Relaxed structures: GaAl4P2As3

In GaAl4P2As3, every Al atom was replaced by In or Sb. Each began in the structure of GaAl4P2As3, and the atoms and the lattice relaxed within its symmetry.

GaAl4P2As3 (I-4m2), relaxed in AM05 (VASP):
{"group": "I-4m2", "cell": {"a": 3.956, "c": 27.987}, "sites": [["Al", "4e", 0, 0, 0.0954], ["Al", "4e", 0, 0, 0.3016], ["As", "2d", 0, 0.5, 0.75], ["As", "4f", 0, 0.5, 0.1469], ["Ga", "2b", 0, 0, 0.5], ["P", "4f", 0, 0.5, 0.5477]]}

GaAl4P2As3 (I-4m2), relaxed in r2SCAN+rVV10 (VASP):
{"group": "I-4m2", "cell": {"a": 3.945, "c": 27.9}, "sites": [["Al", "4e", 0, 0, 0.0957], ["Al", "4e", 0, 0, 0.3015], ["As", "2d", 0, 0.5, 0.75], ["As", "4f", 0, 0.5, 0.147], ["Ga", "2b", 0, 0, 0.5], ["P", "4f", 0, 0.5, 0.548]]}

GaAl4P2As3 (I-4m2), relaxed in SCAN+rVV10 (VASP):
{"group": "I-4m2", "cell": {"a": 3.944, "c": 27.885}, "sites": [["Al", "4e", 0, 0, 0.0958], ["Al", "4e", 0, 0, 0.3015], ["As", "2d", 0, 0.5, 0.75], ["As", "4f", 0, 0.5, 0.1471], ["Ga", "2b", 0, 0, 0.5], ["P", "4f", 0, 0.5, 0.5482]]}

GaAl4P2As3 (I-4m2), relaxed in B3LYP (our DFT code):
{"group": "I-4m2", "cell": {"a": 3.993, "c": 28.275}, "sites": [["Al", "4e", 0, 0, 0.0961], ["Al", "4e", 0, 0, 0.3014], ["As", "2d", 0, 0.5, 0.75], ["As", "4f", 0, 0.5, 0.1473], ["Ga", "2b", 0, 0, 0.5], ["P", "4f", 0, 0.5, 0.5485]]}

GaIn4P2As3 (I-4m2), relaxed in PBEsol (our DFT code):
{"group": "I-4m2", "cell": {"a": 4.175, "c": 29.685}, "sites": [["As", "2d", 0, 0.5, 0.75], ["As", "4f", 0, 0.5, 0.1443], ["Ga", "2b", 0, 0, 0.5], ["In", "4e", 0, 0, 0.0914], ["In", "4e", 0, 0, 0.3029], ["P", "4f", 0, 0.5, 0.5418]]}

GaIn4P2As3 (I-4m2), relaxed in AM05 (VASP):
{"group": "I-4m2", "cell": {"a": 4.183, "c": 29.751}, "sites": [["As", "2d", 0, 0.5, 0.75], ["As", "4f", 0, 0.5, 0.1443], ["Ga", "2b", 0, 0, 0.5], ["In", "4e", 0, 0, 0.0914], ["In", "4e", 0, 0, 0.3029], ["P", "4f", 0, 0.5, 0.5419]]}

GaIn4P2As3 (I-4m2), relaxed in B3LYP (our DFT code):
{"group": "I-4m2", "cell": {"a": 4.252, "c": 30.275}, "sites": [["As", "2d", 0, 0.5, 0.75], ["As", "4f", 0, 0.5, 0.1446], ["Ga", "2b", 0, 0, 0.5], ["In", "4e", 0, 0, 0.092], ["In", "4e", 0, 0, 0.3027], ["P", "4f", 0, 0.5, 0.5424]]}

GaIn4P2As3 (I-4m2), relaxed in LDA (CP2K):
{"group": "I-4m2", "cell": {"a": 4.147, "c": 29.494}, "sites": [["As", "2d", 0, 0.5, 0.75], ["As", "4f", 0, 0.5, 0.1443], ["Ga", "2b", 0, 0, 0.5], ["In", "4e", 0, 0, 0.0915], ["In", "4e", 0, 0, 0.3029], ["P", "4f", 0, 0.5, 0.5418]]}

GaSb4P2As3 (I-4m2), unstable to distortion according to a learned potential, relaxed in PBEsol (our DFT code):
{"group": "I-4m2", "cell": {"a": 3.876, "c": 36.132}, "sites": [["As", "2d", 0, 0.5, 0.75], ["As", "4f", 0, 0.5, 0.1433], ["Ga", "2b", 0, 0, 0.5], ["P", "4f", 0, 0.5, 0.5373], ["Sb", "4e", 0, 0, 0.0865], ["Sb", "4e", 0, 0, 0.3033]]}

GaSb4P2As3 (I-4m2), unstable to distortion according to a learned potential, relaxed in AM05 (VASP):
{"group": "I-4m2", "cell": {"a": 3.896, "c": 36.104}, "sites": [["As", "2d", 0, 0.5, 0.75], ["As", "4f", 0, 0.5, 0.1433], ["Ga", "2b", 0, 0, 0.5], ["P", "4f", 0, 0.5, 0.5372], ["Sb", "4e", 0, 0, 0.0863], ["Sb", "4e", 0, 0, 0.3034]]}

GaSb4P2As3 (I-4m2), unstable to distortion according to a learned potential, relaxed in r2SCAN+rVV10 (VASP):
{"group": "I-4m2", "cell": {"a": 3.891, "c": 36.28}, "sites": [["As", "2d", 0, 0.5, 0.75], ["As", "4f", 0, 0.5, 0.1437], ["Ga", "2b", 0, 0, 0.5], ["P", "4f", 0, 0.5, 0.537], ["Sb", "4e", 0, 0, 0.086], ["Sb", "4e", 0, 0, 0.3034]]}

GaSb4P2As3 (I-4m2), unstable to distortion according to a learned potential, relaxed in SCAN+rVV10 (VASP):
{"group": "I-4m2", "cell": {"a": 3.896, "c": 36.154}, "sites": [["As", "2d", 0, 0.5, 0.75], ["As", "4f", 0, 0.5, 0.1434], ["Ga", "2b", 0, 0, 0.5], ["P", "4f", 0, 0.5, 0.537], ["Sb", "4e", 0, 0, 0.0864], ["Sb", "4e", 0, 0, 0.3033]]}

GaSb4P2As3 (I-4m2), unstable to distortion according to a learned potential, relaxed in LDA (CP2K):
{"group": "I-4m2", "cell": {"a": 3.859, "c": 35.932}, "sites": [["As", "2d", 0, 0.5, 0.75], ["As", "4f", 0, 0.5, 0.1432], ["Ga", "2b", 0, 0, 0.5], ["P", "4f", 0, 0.5, 0.5372], ["Sb", "4e", 0, 0, 0.0865], ["Sb", "4e", 0, 0, 0.3033]]}
